Relaxed structures: Pb3O4

Biaxial strain was applied to Pb3O4 in the (100) plane. Positive strain is tensile. The atoms and the rest of the lattice relaxed, so that the only stress is the imposed one.

Pb3O4 (Pbam), -1.5% biaxial strain in the (100) plane, relaxed in r2SCAN (our DFT code):
{"group": "Pbam", "cell": {"a": 7.008, "b": 9.798, "c": 3.398}, "sites": [["O", "4g", 0.1506, 0.192, 0], ["O", "4h", 0.1564, 0.9069, 0.5], ["Pb", "2a", 0, 0, 0], ["Pb", "4h", 0.0078, 0.3133, 0.5]]}

Pb3O4 (Pbam), -1.5% biaxial strain in the (100) plane, relaxed in PBEsol (our DFT code):
{"group": "Pbam", "cell": {"a": 6.851, "b": 9.783, "c": 3.393}, "sites": [["O", "4g", 0.1489, 0.1948, 0], ["O", "4h", 0.1643, 0.9094, 0.5], ["Pb", "2a", 0, 0, 0], ["Pb", "4h", 0.0126, 0.6864, 0.5]]}

Pb3O4 (Pbam), -1.5% biaxial strain in the (100) plane, relaxed in LDA (VASP):
{"group": "Pbam", "cell": {"a": 6.65, "b": 9.687, "c": 3.358}, "sites": [["O", "4g", 0.1495, 0.1986, 0], ["O", "4h", 0.1723, 0.9108, 0.5], ["Pb", "2a", 0, 0, 0], ["Pb", "4h", 0.0328, 0.6838, 0.5]]}

Pb3O4 (Pbam), -0.75% biaxial strain in the (100) plane, relaxed in r2SCAN (our DFT code):
{"group": "Pbam", "cell": {"a": 6.98, "b": 9.873, "c": 3.423}, "sites": [["O", "4g", 0.15, 0.1913, 0], ["O", "4h", 0.1561, 0.9073, 0.5], ["Pb", "2a", 0, 0, 0], ["Pb", "4h", 0.0075, 0.3116, 0.5]]}

Pb3O4 (Pbam), -0.75% biaxial strain in the (100) plane, relaxed in PBEsol (our DFT code):
{"group": "Pbam", "cell": {"a": 6.823, "b": 9.857, "c": 3.419}, "sites": [["O", "4g", 0.1488, 0.1939, 0], ["O", "4h", 0.1639, 0.9098, 0.5], ["Pb", "2a", 0, 0, 0], ["Pb", "4h", 0.0122, 0.688, 0.5]]}

Pb3O4 (Pbam), -0.75% biaxial strain in the (100) plane, relaxed in LDA (VASP):
{"group": "Pbam", "cell": {"a": 6.62, "b": 9.76, "c": 3.384}, "sites": [["O", "4g", 0.1495, 0.1977, 0], ["O", "4h", 0.1719, 0.9112, 0.5], ["Pb", "2a", 0, 0, 0], ["Pb", "4h", 0.032, 0.6852, 0.5]]}

Pb3O4 (Pbam), +0.75% biaxial strain in the (100) plane, relaxed in r2SCAN (our DFT code):
{"group": "Pbam", "cell": {"a": 6.926, "b": 10.022, "c": 3.475}, "sites": [["O", "4g", 0.149, 0.1898, 0], ["O", "4h", 0.1557, 0.9082, 0.5], ["Pb", "2a", 0, 0, 0], ["Pb", "4h", 0.0069, 0.3081, 0.5]]}

Pb3O4 (Pbam), +0.75% biaxial strain in the (100) plane, relaxed in PBEsol (our DFT code):
{"group": "Pbam", "cell": {"a": 6.769, "b": 10.006, "c": 3.471}, "sites": [["O", "4g", 0.1485, 0.192, 0], ["O", "4h", 0.1634, 0.9106, 0.5], ["Pb", "2a", 0, 0, 0], ["Pb", "4h", 0.0118, 0.6915, 0.5]]}

Pb3O4 (Pbam), +0.75% biaxial strain in the (100) plane, relaxed in LDA (VASP):
{"group": "Pbam", "cell": {"a": 6.561, "b": 9.908, "c": 3.435}, "sites": [["O", "4g", 0.1495, 0.1958, 0], ["O", "4h", 0.1711, 0.9119, 0.5], ["Pb", "2a", 0, 0, 0], ["Pb", "4h", 0.0309, 0.6883, 0.5]]}

Pb3O4 (Pbam), +1.5% biaxial strain in the (100) plane, relaxed in r2SCAN (our DFT code):
{"group": "Pbam", "cell": {"a": 6.902, "b": 10.096, "c": 3.501}, "sites": [["O", "4g", 0.1486, 0.189, 0], ["O", "4h", 0.1554, 0.9086, 0.5], ["Pb", "2a", 0, 0, 0], ["Pb", "4h", 0.0065, 0.3062, 0.5]]}

Pb3O4 (Pbam), +1.5% biaxial strain in the (100) plane, relaxed in PBEsol (our DFT code):
{"group": "Pbam", "cell": {"a": 6.743, "b": 10.081, "c": 3.497}, "sites": [["O", "4g", 0.1483, 0.1911, 0], ["O", "4h", 0.1633, 0.9111, 0.5], ["Pb", "2a", 0, 0, 0], ["Pb", "4h", 0.0118, 0.6933, 0.5]]}

Pb3O4 (Pbam), +1.5% biaxial strain in the (100) plane, relaxed in LDA (VASP):
{"group": "Pbam", "cell": {"a": 6.534, "b": 9.982, "c": 3.461}, "sites": [["O", "4g", 0.1495, 0.1948, 0], ["O", "4h", 0.1708, 0.9123, 0.5], ["Pb", "2a", 0, 0, 0], ["Pb", "4h", 0.0301, 0.69, 0.5]]}

Pb3O4 (Pbam), +1.5% biaxial strain in the (100) plane, other dimensions held, relaxed in r2SCAN (our DFT code):
{"group": "Pbam", "cell": {"a": 6.953, "b": 10.096, "c": 3.501}, "sites": [["O", "4g", 0.1496, 0.1883, 0], ["O", "4h", 0.1534, 0.9077, 0.5], ["Pb", "2a", 0, 0, 0], ["Pb", "4h", 0.0109, 0.3059, 0.5]]}

Pb3O4 (Pbam), +1.5% biaxial strain in the (100) plane, other dimensions held, relaxed in PBEsol (our DFT code):
{"group": "Pbam", "cell": {"a": 6.797, "b": 10.081, "c": 3.497}, "sites": [["O", "4g", 0.1491, 0.1905, 0], ["O", "4h", 0.1611, 0.9101, 0.5], ["Pb", "2a", 0, 0, 0], ["Pb", "4h", 0.0069, 0.6937, 0.5]]}

Pb3O4 (Pbam), +1.5% biaxial strain in the (100) plane, other dimensions held, relaxed in LDA (VASP):
{"group": "Pbam", "cell": {"a": 6.59, "b": 9.982, "c": 3.461}, "sites": [["O", "4g", 0.1498, 0.1944, 0], ["O", "4h", 0.1686, 0.9115, 0.5], ["Pb", "2a", 0, 0, 0], ["Pb", "4h", 0.0257, 0.6905, 0.5]]}
